Relaxed structures: Sc5PtNi4

Films of Sc5PtNi4 were cut with (110) or (101) faces. Each has the bulk's composition, and bare surfaces. Indices refer to the conventional cell of the ordered crystal (P4/mmm). On the cubic axes of the simpler crystal in which Ni and Pt aren't told apart, (110) is of the type {110} and (101) is of the type {510}. The in-plane lattice was held at the bulk's, and all atoms relaxed.

Sc5PtNi4 (P4/mmm), relaxed in r2SCAN+rVV10:
{"group": "P4/mmm", "cell": {"a": 3.18, "c": 15.697}, "sites": [["Ni", "2h", 0.5, 0.5, 0.098], ["Ni", "2h", 0.5, 0.5, 0.2952], ["Pt", "1d", 0.5, 0.5, 0.5], ["Sc", "1a", 0, 0, 0], ["Sc", "2g", 0, 0, 0.1966], ["Sc", "2g", 0, 0, 0.3937]]}

The (110) surface of Sc5PtNi4 (P4/mmm), 8.9 Å film, relaxed in r2SCAN:
40
Lattice="15.7513 0 0 0 4.513 0 0 0 19.6995" pbc="T T F"
Sc 6.271 2.256 6.346
Sc 9.48 2.256 6.346
Sc 0 2.256 6.507
Sc 3.131 2.256 6.487
Sc 12.621 2.256 6.487
Pt 7.876 0 6.586
Ni 1.563 0 6.814
Ni 4.691 0 6.761
Ni 11.06 0 6.761
Ni 14.188 0 6.814
Ni 1.582 2.256 8.617
Ni 4.742 2.256 8.558
Ni 11.009 2.256 8.558
Ni 14.169 2.256 8.617
Sc 6.236 0 8.727
Sc 9.516 0 8.727
Pt 7.876 2.256 8.661
Sc 0 0 8.784
Sc 3.144 0 8.774
Sc 12.607 0 8.774
Sc 0 2.256 10.915
Sc 3.144 2.256 10.926
Sc 12.607 2.256 10.926
Pt 7.876 0 11.039
Sc 6.236 2.256 10.972
Sc 9.516 2.256 10.972
Ni 1.582 0 11.083
Ni 4.742 0 11.142
Ni 11.009 0 11.142
Ni 14.169 0 11.083
Ni 1.563 2.256 12.886
Ni 4.691 2.256 12.939
Ni 11.06 2.256 12.939
Ni 14.188 2.256 12.886
Pt 7.876 2.256 13.114
Sc 0 0 13.193
Sc 3.131 0 13.212
Sc 12.621 0 13.212
Sc 6.271 0 13.353
Sc 9.48 0 13.353

The (110) surface of Sc5PtNi4 (P4/mmm), 8.9 Å film, relaxed in PBEsol:
40
Lattice="15.723 0 0 0 4.4645 0 0 0 19.6995" pbc="T T F"
Sc 6.26 2.232 6.377
Sc 9.463 2.232 6.377
Sc 0 2.232 6.523
Sc 3.121 2.232 6.507
Sc 12.602 2.232 6.507
Pt 7.862 0 6.633
Ni 1.558 0 6.838
Ni 4.679 0 6.791
Ni 11.044 0 6.791
Ni 14.165 0 6.838
Ni 4.724 2.232 8.548
Ni 10.999 2.232 8.548
Ni 1.572 2.232 8.605
Ni 14.151 2.232 8.605
Sc 6.213 0 8.746
Sc 9.51 0 8.746
Pt 7.862 2.232 8.677
Sc 0 0 8.796
Sc 3.13 0 8.787
Sc 12.593 0 8.787
Sc 0 2.232 10.903
Sc 3.13 2.232 10.913
Sc 12.593 2.232 10.913
Pt 7.862 0 11.023
Sc 6.213 2.232 10.953
Sc 9.51 2.232 10.953
Ni 1.572 0 11.094
Ni 14.151 0 11.094
Ni 4.724 0 11.151
Ni 10.999 0 11.151
Ni 1.558 2.232 12.862
Ni 4.679 2.232 12.909
Ni 11.044 2.232 12.909
Ni 14.165 2.232 12.862
Pt 7.862 2.232 13.067
Sc 0 0 13.177
Sc 3.121 0 13.193
Sc 12.602 0 13.193
Sc 6.26 0 13.323
Sc 9.463 0 13.323

The (110) surface of Sc5PtNi4 (P4/mmm), 8.9 Å film, relaxed in r2SCAN+rVV10:
40
Lattice="15.6889 0 0 0 4.4985 0 0 0 19.6995" pbc="T T F"
Sc 6.245 2.249 6.345
Sc 9.444 2.249 6.345
Sc 0 2.249 6.507
Sc 3.118 2.249 6.487
Sc 12.571 2.249 6.487
Pt 7.844 0 6.597
Ni 1.558 0 6.821
Ni 4.674 0 6.767
Ni 11.015 0 6.767
Ni 14.131 0 6.821
Ni 1.577 2.249 8.622
Ni 4.725 2.249 8.565
Ni 10.964 2.249 8.565
Ni 14.112 2.249 8.622
Sc 6.21 0 8.733
Sc 9.479 0 8.733
Pt 7.844 2.249 8.663
Sc 0 0 8.789
Sc 3.132 0 8.779
Sc 12.557 0 8.779
Sc 0 2.249 10.911
Sc 3.132 2.249 10.921
Sc 12.557 2.249 10.921
Pt 7.844 0 11.037
Sc 6.21 2.249 10.966
Sc 9.479 2.249 10.966
Ni 1.577 0 11.078
Ni 4.725 0 11.135
Ni 10.964 0 11.135
Ni 14.112 0 11.078
Ni 1.558 2.249 12.879
Ni 4.674 2.249 12.933
Ni 11.015 2.249 12.933
Ni 14.131 2.249 12.879
Pt 7.844 2.249 13.102
Sc 0 0 13.193
Sc 3.118 0 13.212
Sc 12.571 0 13.212
Sc 6.245 0 13.355
Sc 9.444 0 13.355

The (101) surface of Sc5PtNi4 (P4/mmm), 9.3 Å film, relaxed in r2SCAN:
30
Lattice="16.0713 0 0 0 3.1911 0 0 0 21.6837" pbc="T T F"
Sc 9.251 0 6.502
Ni 1.363 1.596 6.922
Sc 12.376 0 7.14
Ni 4.008 1.596 7.365
Sc 15.53 0 7.727
Pt 7.607 1.596 7.807
Ni 10.609 1.596 8.112
Sc 2.419 0 8.565
Sc 5.522 0 8.767
Ni 13.599 1.596 8.849
Ni 0.491 1.596 9.626
Sc 8.775 0 9.669
Sc 11.786 0 10.143
Ni 3.797 1.596 10.179
Sc 14.823 0 10.842
Pt 6.787 1.596 10.842
Sc 1.789 0 11.541
Ni 9.778 1.596 11.505
Sc 4.799 0 12.014
Ni 13.083 1.596 12.058
Ni 16.047 1.596 12.834
Sc 8.052 0 12.916
Sc 11.156 0 13.118
Ni 2.966 1.596 13.572
Pt 5.967 1.596 13.877
Sc 14.116 0 13.957
Ni 9.567 1.596 14.319
Sc 1.199 0 14.543
Ni 12.211 1.596 14.761
Sc 4.324 0 15.182

The (101) surface of Sc5PtNi4 (P4/mmm), 9.3 Å film, relaxed in PBEsol:
30
Lattice="16.0368 0 0 0 3.1569 0 0 0 21.6837" pbc="T T F"
Sc 9.253 0 6.543
Ni 1.353 1.578 6.943
Sc 12.356 0 7.178
Ni 3.985 1.578 7.402
Sc 15.494 0 7.738
Pt 7.597 1.578 7.838
Ni 10.589 1.578 8.16
Sc 2.402 0 8.582
Sc 5.507 0 8.78
Ni 13.571 1.578 8.873
Ni 0.471 1.578 9.627
Sc 8.763 0 9.683
Sc 11.768 0 10.156
Ni 3.789 1.578 10.18
Sc 14.791 0 10.842
Pt 6.773 1.578 10.842
Sc 1.778 0 11.527
Ni 9.757 1.578 11.503
Sc 4.782 0 12
Ni 13.075 1.578 12.056
Ni 16.011 1.578 12.811
Sc 8.039 0 12.904
Sc 11.144 0 13.102
Ni 2.957 1.578 13.524
Pt 5.949 1.578 13.846
Sc 14.089 0 13.945
Ni 9.561 1.578 14.282
Sc 1.189 0 14.506
Ni 12.193 1.578 14.741
Sc 4.292 0 15.141

The (101) surface of Sc5PtNi4 (P4/mmm), 9.3 Å film, relaxed in r2SCAN+rVV10:
30
Lattice="16.0081 0 0 0 3.1809 0 0 0 21.6837" pbc="T T F"
Sc 9.203 0 6.5
Ni 1.366 1.59 6.928
Sc 12.322 0 7.147
Ni 4.007 1.59 7.37
Sc 15.469 0 7.729
Pt 7.564 1.59 7.813
Ni 10.553 1.59 8.124
Sc 2.412 0 8.571
Sc 5.496 0 8.784
Ni 13.547 1.59 8.856
Ni 0.493 1.59 9.629
Sc 8.741 0 9.665
Sc 11.74 0 10.145
Ni 3.774 1.59 10.192
Sc 14.765 0 10.842
Pt 6.761 1.59 10.842
Sc 1.782 0 11.539
Ni 9.747 1.59 11.491
Sc 4.781 0 12.019
Ni 13.028 1.59 12.055
Ni 15.982 1.59 12.827
Sc 8.025 0 12.9
Sc 11.109 0 13.113
Ni 2.968 1.59 13.559
Pt 5.958 1.59 13.871
Sc 14.061 0 13.954
Ni 9.514 1.59 14.314
Sc 1.2 0 14.537
Ni 12.155 1.59 14.756
Sc 4.318 0 15.183
